Crystal record: Hf2Ti4In3 (C2/m)

The starting structure is a calculated one from the Alexandria database (agm005642830).

Structure relaxed by r2SCAN in our DFT code. Also run on that structure: the hybrid HSE06 (our DFT code) and MS-B86bl (VASP). Relaxed separately: PBEsol (our DFT code).

Computing times, on virtual CPUs of a shared AMD EPYC server
Method | k-points | One run
r2SCAN (our DFT code) | 10×10×5 | 1.7 min on 2 CPUs
r2SCAN (VASP) | 10×10×5 | not given
PBEsol (our DFT code) | 10×10×5 | 1.7 min on 1 CPU
MS-B86bl (VASP) | 10×10×5 | not given
r2SCAN+D3(BJ) (our DFT code) | 10×10×5 | 52 s on 2 CPUs
HSE06 (our DFT code) | 10×10×5 | 76 s on 16 CPUs
HSEsol (our DFT code) | 10×10×5 | 57 s on 16 CPUs
One run is the wall time to compute the 9-atom cell from scratch, at fixed geometry with those k-points, plus any analysis of its bands, orbitals and charges, which differs between methods.

HSE06 tends to make a metal's bands too wide and its moments too large, so a GGA is often nearer to measurement. MS-B86bl is a meta-GGA “made simple”, meant for molecules on metals. The density of states is a broadened average over interpolated bands, and can be 20% or more from the value at the Fermi level itself.

The crystal is monoclinic, C2/m (No. 12), with a = 14.932 Å, b = 3.211 Å, c = 7.901 Å, β = 111.1°. Its sites are Ti 4i (0.2024, 0, 0.334), 4i (0.5442, 0, 0.328); In 2a (0, 0, 0), 4i (0.1303, 0, 0.653); Hf 4i (0.3344, 0, 0.002).

Property | Method and value
Formation energy (eV/atom) | r2SCAN gives −0.187, PBEsol gives −0.159
Volume per atom (Å³) | r2SCAN gives 19.63, PBEsol gives 19.12
Bulk modulus (GPa) | PBEsol gives 112
Density of states at E_F (states/eV per atom) | r2SCAN gives 0.75, HSE06 gives 0.50, PBEsol gives 0.97, MS-B86bl gives 0.82
Shear modulus (GPa) | PBEsol gives 55
Debye temperature from elasticity (K) | PBEsol gives 313
Highest phonon at Γ (cm⁻¹) | PBEsol gives 253

It has no band gap in r2SCAN, and the states at the Fermi level are mainly Ti d. It has none in HSE06 or HSEsol either. The machine-learned potential SevenNet-0 has no result, as it relaxes the parent to another structure.

At 0 K, PBEsol finds no imaginary vibration at the zone centre.